Relaxed structures: BaCaMnO4

A uniaxial stress strained BaCaMnO4 along [001]. Positive strain is tensile. The atoms and the rest of the lattice relaxed, so that the only stress is the imposed one.

BaCaMnO4 (I4mm), +0.5% uniaxial strain along [001], spin-polarized, relaxed in HSE06:
{"group": "I4mm", "cell": {"a": 3.794, "c": 12.888}, "sites": [["Ba", "2a", 0, 0, 0.0048], ["Ca", "2a", 0, 0, 0.7256], ["Mn", "2a", 0, 0, 0.3505], ["O", "2a", 0, 0, 0.2035], ["O", "2a", 0, 0, 0.5003], ["O", "4b", 0, 0.5, 0.3449]]}

BaCaMnO4 (I4mm), +0.5% uniaxial strain along [001], spin-polarized, relaxed in PBEsol:
{"group": "I4mm", "cell": {"a": 3.774, "c": 12.701}, "sites": [["Ba", "2a", 0, 0, 0.996], ["Ca", "2a", 0, 0, 0.2779], ["Mn", "2a", 0, 0, 0.6487], ["O", "2a", 0, 0, 0.495], ["O", "2a", 0, 0, 0.7981], ["O", "4b", 0, 0.5, 0.1549]]}

BaCaMnO4 (I4mm), +0.5% uniaxial strain along [001], spin-polarized, relaxed in r2SCAN:
{"group": "I4mm", "cell": {"a": 3.804, "c": 12.856}, "sites": [["Ba", "2a", 0, 0, 0.0048], ["Ca", "2a", 0, 0, 0.7242], ["Mn", "2a", 0, 0, 0.3508], ["O", "2a", 0, 0, 0.203], ["O", "2a", 0, 0, 0.5025], ["O", "4b", 0, 0.5, 0.3446]]}

BaCaMnO4 (I4mm), +1% uniaxial strain along [001], spin-polarized, relaxed in HSE06:
{"group": "I4mm", "cell": {"a": 3.791, "c": 12.952}, "sites": [["Ba", "2a", 0, 0, 0.0049], ["Ca", "2a", 0, 0, 0.7266], ["Mn", "2a", 0, 0, 0.3504], ["O", "2a", 0, 0, 0.2037], ["O", "2a", 0, 0, 0.4992], ["O", "4b", 0, 0.5, 0.3449]]}

BaCaMnO4 (I4mm), +1% uniaxial strain along [001], spin-polarized, relaxed in PBEsol:
{"group": "I4mm", "cell": {"a": 3.77, "c": 12.764}, "sites": [["Ba", "2a", 0, 0, 0.9958], ["Ca", "2a", 0, 0, 0.2769], ["Mn", "2a", 0, 0, 0.6488], ["O", "2a", 0, 0, 0.4961], ["O", "2a", 0, 0, 0.798], ["O", "4b", 0, 0.5, 0.1549]]}

BaCaMnO4 (I4mm), +1% uniaxial strain along [001], spin-polarized, relaxed in r2SCAN:
{"group": "I4mm", "cell": {"a": 3.801, "c": 12.92}, "sites": [["Ba", "2a", 0, 0, 0.9951], ["Ca", "2a", 0, 0, 0.2748], ["Mn", "2a", 0, 0, 0.6493], ["O", "2a", 0, 0, 0.4987], ["O", "2a", 0, 0, 0.7969], ["O", "4b", 0, 0.5, 0.1554]]}

BaCaMnO4 (I4mm), +1.5% uniaxial strain along [001], spin-polarized, relaxed in HSE06:
{"group": "I4mm", "cell": {"a": 3.788, "c": 13.016}, "sites": [["Ba", "2a", 0, 0, 0.0051], ["Ca", "2a", 0, 0, 0.7274], ["Mn", "2a", 0, 0, 0.3503], ["O", "2a", 0, 0, 0.2038], ["O", "2a", 0, 0, 0.4981], ["O", "4b", 0, 0.5, 0.3449]]}

BaCaMnO4 (I4mm), +1.5% uniaxial strain along [001], spin-polarized, relaxed in PBEsol:
{"group": "I4mm", "cell": {"a": 3.767, "c": 12.828}, "sites": [["Ba", "2a", 0, 0, 0.0044], ["Ca", "2a", 0, 0, 0.724], ["Mn", "2a", 0, 0, 0.3511], ["O", "2a", 0, 0, 0.2021], ["O", "2a", 0, 0, 0.5027], ["O", "4b", 0, 0.5, 0.3451]]}

BaCaMnO4 (I4mm), +1.5% uniaxial strain along [001], spin-polarized, relaxed in r2SCAN:
{"group": "I4mm", "cell": {"a": 3.797, "c": 12.984}, "sites": [["Ba", "2a", 0, 0, 0.0051], ["Ca", "2a", 0, 0, 0.726], ["Mn", "2a", 0, 0, 0.3506], ["O", "2a", 0, 0, 0.2033], ["O", "2a", 0, 0, 0.5002], ["O", "4b", 0, 0.5, 0.3446]]}

BaCaMnO4 (I4mm), +1.5% uniaxial strain along [001], other dimensions held, spin-polarized, relaxed in HSE06:
{"group": "I4mm", "cell": {"a": 3.796, "c": 13.016}, "sites": [["Ba", "2a", 0, 0, 0.005], ["Ca", "2a", 0, 0, 0.7277], ["Mn", "2a", 0, 0, 0.3502], ["O", "2a", 0, 0, 0.2038], ["O", "2a", 0, 0, 0.498], ["O", "4b", 0, 0.5, 0.3449]]}

BaCaMnO4 (I4mm), +1.5% uniaxial strain along [001], other dimensions held, spin-polarized, relaxed in PBEsol:
{"group": "I4mm", "cell": {"a": 3.777, "c": 12.828}, "sites": [["Ba", "2a", 0, 0, 0.9957], ["Ca", "2a", 0, 0, 0.2756], ["Mn", "2a", 0, 0, 0.649], ["O", "2a", 0, 0, 0.4975], ["O", "2a", 0, 0, 0.7978], ["O", "4b", 0, 0.5, 0.155]]}

BaCaMnO4 (I4mm), +1.5% uniaxial strain along [001], other dimensions held, spin-polarized, relaxed in r2SCAN:
{"group": "I4mm", "cell": {"a": 3.807, "c": 12.984}, "sites": [["Ba", "2a", 0, 0, 0.005], ["Ca", "2a", 0, 0, 0.7264], ["Mn", "2a", 0, 0, 0.3505], ["O", "2a", 0, 0, 0.2033], ["O", "2a", 0, 0, 0.5], ["O", "4b", 0, 0.5, 0.3446]]}
